Relaxed structures: Bi2O2Te

Biaxial strain was applied to Bi2O2Te in the (001) plane. Positive strain is tensile. The atoms and the rest of the lattice relaxed, so that the only stress is the imposed one.

Bi2O2Te (I4/mmm), relaxed in TPSS (VASP):
{"group": "I4/mmm", "cell": {"a": 4.002, "c": 12.703}, "sites": [["Bi", "4e", 0, 0, 0.3466], ["O", "4d", 0, 0.5, 0.25], ["Te", "2a", 0, 0, 0]]}

Bi2O2Te (I4/mmm), -1.6% biaxial strain in the (001) plane, relaxed in r2SCAN (our DFT code):
{"group": "I4/mmm", "cell": {"a": 3.925, "c": 12.974}, "sites": [["Bi", "4e", 0, 0, 0.3465], ["O", "4d", 0, 0.5, 0.25], ["Te", "2a", 0, 0, 0]]}

Bi2O2Te (I4/mmm), -1.6% biaxial strain in the (001) plane, relaxed in PBEsol (our DFT code):
{"group": "I4/mmm", "cell": {"a": 3.904, "c": 12.828}, "sites": [["Bi", "4e", 0, 0, 0.3481], ["O", "4d", 0, 0.5, 0.25], ["Te", "2a", 0, 0, 0]]}

Bi2O2Te (I4/mmm), -1.6% biaxial strain in the (001) plane, relaxed in TPSS (VASP):
{"group": "I4/mmm", "cell": {"a": 3.938, "c": 12.905}, "sites": [["Bi", "4e", 0, 0, 0.3473], ["O", "4d", 0, 0.5, 0.25], ["Te", "2a", 0, 0, 0]]}

Bi2O2Te (I4/mmm), -1.6% biaxial strain in the (001) plane, relaxed in TM (VASP):
{"group": "I4/mmm", "cell": {"a": 3.925, "c": 12.75}, "sites": [["Bi", "4e", 0, 0, 0.349], ["O", "4d", 0, 0.5, 0.25], ["Te", "2a", 0, 0, 0]]}

Bi2O2Te (I4/mmm), -1.6% biaxial strain in the (001) plane, relaxed in HSE06 (our DFT code):
{"group": "I4/mmm", "cell": {"a": 3.904, "c": 12.934}, "sites": [["Bi", "4e", 0, 0, 0.3464], ["O", "4d", 0, 0.5, 0.25], ["Te", "2a", 0, 0, 0]]}

Bi2O2Te (I4/mmm), -0.8% biaxial strain in the (001) plane, relaxed in r2SCAN (our DFT code):
{"group": "I4/mmm", "cell": {"a": 3.957, "c": 12.882}, "sites": [["Bi", "4e", 0, 0, 0.3462], ["O", "4d", 0, 0.5, 0.25], ["Te", "2a", 0, 0, 0]]}

Bi2O2Te (I4/mmm), -0.8% biaxial strain in the (001) plane, relaxed in PBEsol (our DFT code):
{"group": "I4/mmm", "cell": {"a": 3.935, "c": 12.728}, "sites": [["Bi", "4e", 0, 0, 0.3478], ["O", "4d", 0, 0.5, 0.25], ["Te", "2a", 0, 0, 0]]}

Bi2O2Te (I4/mmm), -0.8% biaxial strain in the (001) plane, relaxed in TPSS (VASP):
{"group": "I4/mmm", "cell": {"a": 3.97, "c": 12.803}, "sites": [["Bi", "4e", 0, 0, 0.347], ["O", "4d", 0, 0.5, 0.25], ["Te", "2a", 0, 0, 0]]}

Bi2O2Te (I4/mmm), -0.8% biaxial strain in the (001) plane, relaxed in TM (VASP):
{"group": "I4/mmm", "cell": {"a": 3.957, "c": 12.648}, "sites": [["Bi", "4e", 0, 0, 0.3487], ["O", "4d", 0, 0.5, 0.25], ["Te", "2a", 0, 0, 0]]}

Bi2O2Te (I4/mmm), -0.8% biaxial strain in the (001) plane, relaxed in HSE06 (our DFT code):
{"group": "I4/mmm", "cell": {"a": 3.936, "c": 12.84}, "sites": [["Bi", "4e", 0, 0, 0.3461], ["O", "4d", 0, 0.5, 0.25], ["Te", "2a", 0, 0, 0]]}

Bi2O2Te (I4/mmm), +0.8% biaxial strain in the (001) plane, relaxed in r2SCAN (our DFT code):
{"group": "I4/mmm", "cell": {"a": 4.02, "c": 12.706}, "sites": [["Bi", "4e", 0, 0, 0.3454], ["O", "4d", 0, 0.5, 0.25], ["Te", "2a", 0, 0, 0]]}

Bi2O2Te (I4/mmm), +0.8% biaxial strain in the (001) plane, relaxed in PBEsol (our DFT code):
{"group": "I4/mmm", "cell": {"a": 3.999, "c": 12.534}, "sites": [["Bi", "4e", 0, 0, 0.3472], ["O", "4d", 0, 0.5, 0.25], ["Te", "2a", 0, 0, 0]]}

Bi2O2Te (I4/mmm), +0.8% biaxial strain in the (001) plane, relaxed in TPSS (VASP):
{"group": "I4/mmm", "cell": {"a": 4.034, "c": 12.606}, "sites": [["Bi", "4e", 0, 0, 0.3462], ["O", "4d", 0, 0.5, 0.25], ["Te", "2a", 0, 0, 0]]}

Bi2O2Te (I4/mmm), +0.8% biaxial strain in the (001) plane, relaxed in TM (VASP):
{"group": "I4/mmm", "cell": {"a": 4.021, "c": 12.456}, "sites": [["Bi", "4e", 0, 0, 0.348], ["O", "4d", 0, 0.5, 0.25], ["Te", "2a", 0, 0, 0]]}

Bi2O2Te (I4/mmm), +0.8% biaxial strain in the (001) plane, relaxed in HSE06 (our DFT code):
{"group": "I4/mmm", "cell": {"a": 4.0, "c": 12.667}, "sites": [["Bi", "4e", 0, 0, 0.3454], ["O", "4d", 0, 0.5, 0.25], ["Te", "2a", 0, 0, 0]]}

Bi2O2Te (I4/mmm), +1.6% biaxial strain in the (001) plane, relaxed in r2SCAN (our DFT code):
{"group": "I4/mmm", "cell": {"a": 4.052, "c": 12.622}, "sites": [["Bi", "4e", 0, 0, 0.345], ["O", "4d", 0, 0.5, 0.25], ["Te", "2a", 0, 0, 0]]}

Bi2O2Te (I4/mmm), +1.6% biaxial strain in the (001) plane, relaxed in PBEsol (our DFT code):
{"group": "I4/mmm", "cell": {"a": 4.031, "c": 12.44}, "sites": [["Bi", "4e", 0, 0, 0.3468], ["O", "4d", 0, 0.5, 0.25], ["Te", "2a", 0, 0, 0]]}

Bi2O2Te (I4/mmm), +1.6% biaxial strain in the (001) plane, relaxed in TPSS (VASP):
{"group": "I4/mmm", "cell": {"a": 4.066, "c": 12.511}, "sites": [["Bi", "4e", 0, 0, 0.3458], ["O", "4d", 0, 0.5, 0.25], ["Te", "2a", 0, 0, 0]]}

Bi2O2Te (I4/mmm), +1.6% biaxial strain in the (001) plane, relaxed in TM (VASP):
{"group": "I4/mmm", "cell": {"a": 4.053, "c": 12.362}, "sites": [["Bi", "4e", 0, 0, 0.3476], ["O", "4d", 0, 0.5, 0.25], ["Te", "2a", 0, 0, 0]]}

Bi2O2Te (I4/mmm), +1.6% biaxial strain in the (001) plane, relaxed in HSE06 (our DFT code):
{"group": "I4/mmm", "cell": {"a": 4.031, "c": 12.583}, "sites": [["Bi", "4e", 0, 0, 0.3449], ["O", "4d", 0, 0.5, 0.25], ["Te", "2a", 0, 0, 0]]}

Bi2O2Te (I4/mmm), +1.6% biaxial strain in the (001) plane, other dimensions held, relaxed in r2SCAN (our DFT code):
{"group": "I4/mmm", "cell": {"a": 4.052, "c": 12.792}, "sites": [["Bi", "4e", 0, 0, 0.3443], ["O", "4d", 0, 0.5, 0.25], ["Te", "2a", 0, 0, 0]]}

Bi2O2Te (I4/mmm), +1.6% biaxial strain in the (001) plane, other dimensions held, relaxed in PBEsol (our DFT code):
{"group": "I4/mmm", "cell": {"a": 4.031, "c": 12.628}, "sites": [["Bi", "4e", 0, 0, 0.346], ["O", "4d", 0, 0.5, 0.25], ["Te", "2a", 0, 0, 0]]}

Bi2O2Te (I4/mmm), +1.6% biaxial strain in the (001) plane, other dimensions held, relaxed in TPSS (VASP):
{"group": "I4/mmm", "cell": {"a": 4.066, "c": 12.703}, "sites": [["Bi", "4e", 0, 0, 0.345], ["O", "4d", 0, 0.5, 0.25], ["Te", "2a", 0, 0, 0]]}

Bi2O2Te (I4/mmm), +1.6% biaxial strain in the (001) plane, other dimensions held, relaxed in TM (VASP):
{"group": "I4/mmm", "cell": {"a": 4.053, "c": 12.549}, "sites": [["Bi", "4e", 0, 0, 0.3468], ["O", "4d", 0, 0.5, 0.25], ["Te", "2a", 0, 0, 0]]}

Bi2O2Te (I4/mmm), +1.6% biaxial strain in the (001) plane, other dimensions held, relaxed in HSE06 (our DFT code):
{"group": "I4/mmm", "cell": {"a": 4.031, "c": 12.751}, "sites": [["Bi", "4e", 0, 0, 0.3443], ["O", "4d", 0, 0.5, 0.25], ["Te", "2a", 0, 0, 0]]}
